Monoclinic Hf4AlNbC6 from first principles

This crystal was built from Hf5NbC6 (C2/m; itself made from HfC by substitution) by replacing 20% of the Hf by Al in an ordered pattern.

How was it computed?
We optimised the atoms and lattice with plane-wave PBE in VASP, keeping the symmetry. For comparison we relaxed it with the machine-learned potential MACE-MPA-0.

Computing times, on virtual CPUs of a shared server
Method | k-points | One run
PBE (VASP) | 7×7×6 | 3.4 min on 2 CPUs
r2SCAN (VASP) | 7×7×6 | 4.9 min on 6 CPUs
MACE-MPA-0 | n/a | under 1 s on 1 CPU
One run is the wall time to compute the 12-atom cell from scratch, at fixed geometry with those k-points, plus any analysis of its bands, orbitals and charges, which differs between methods.

The density of states is a broadened average over interpolated bands, and can be 20% or more from the value at the Fermi level itself. The formation energy's elemental references include diamond-cubic C.

Where are the atoms?
The crystal is monoclinic (C2). Its primitive cell in fractional coordinates:
a, b, c = 5.602, 5.602, 5.603 Å; α, β, γ = 99.51°, 99.51°, 120.14°
C 0.4205 0.0914 0.251
C 0.9086 0.5795 0.749
C 0.0877 0.4167 0.2515
C 0.5833 0.9123 0.7485
C 0.7456 0.7423 0.2502
C 0.2577 0.2544 0.7498
Nb 0.5002 0.4998 0.5
Al 0.664 0.336 0
Hf 0.1666 0.8334 0.5
Hf 0.3332 0.6668 0
Hf 0.8327 0.1673 0.5
Hf 0.9999 0.0001 0

What is known of its stability?
At 0 K, MACE-MPA-0 finds no imaginary vibration at the zone centre. Its PBE energy of mixing from Hf5NbC6 and Al5NbC6 in the C2/m structure is +54 meV/atom.

What does the calculation predict?
Property | PBE | MACE-MPA-0
Formation energy (eV/atom) | −0.661 | −0.659
Volume per atom (Å³) | 11.96 | 12.07
Bulk modulus (GPa) | n/a | 254
Density of states within 0.4 eV of E_F (states/eV per atom) | 0.17 | n/a

It has no band gap in PBE, and the states at the Fermi level are mainly C p and Hf d.